Relaxed structures: HfSn3S8

Biaxial strain was applied to HfSn3S8 in the (0001) plane. Positive strain is tensile. Indices refer to the conventional cell of the ordered crystal (R-3m). On the cubic axes of the simpler crystal in which Hf and Sn aren't told apart, (0001) is of the type {111}. The atoms and the rest of the lattice relaxed, so that the only stress is the imposed one.

HfSn3S8 (R-3m), +0.5% biaxial strain in the (0001) plane, relaxed in PBEsol (GPAW):
{"group": "R-3m", "cell": {"a": 7.358, "c": 17.761}, "sites": [["Hf", "3b", 0, 0, 0.5], ["S", "6c", 0, 0, 0.2519], ["S", "18h", 0.0055, 0.5028, 0.2496], ["Sn", "9e", 0, 0.5, 0]]}

HfSn3S8 (R-3m), +1% biaxial strain in the (0001) plane, relaxed in PBEsol (GPAW):
{"group": "R-3m", "cell": {"a": 7.394, "c": 17.72}, "sites": [["Hf", "3b", 0, 0, 0.5], ["S", "6c", 0, 0, 0.252], ["S", "18h", 0.0069, 0.5034, 0.2496], ["Sn", "9e", 0, 0.5, 0]]}

HfSn3S8 (R-3m), +1.5% biaxial strain in the (0001) plane, relaxed in PBEsol (GPAW):
{"group": "R-3m", "cell": {"a": 7.431, "c": 17.679}, "sites": [["Hf", "3b", 0, 0, 0.5], ["S", "6c", 0, 0, 0.2521], ["S", "18h", 0.0082, 0.5041, 0.2497], ["Sn", "9e", 0, 0.5, 0]]}

HfSn3S8 (R-3m), +1.5% biaxial strain in the (0001) plane, other dimensions held, relaxed in PBEsol (GPAW):
{"group": "R-3m", "cell": {"a": 7.431, "c": 17.802}, "sites": [["Hf", "3b", 0, 0, 0.5], ["S", "6c", 0, 0, 0.2527], ["S", "18h", 0.0089, 0.5045, 0.2499], ["Sn", "9e", 0, 0.5, 0]]}
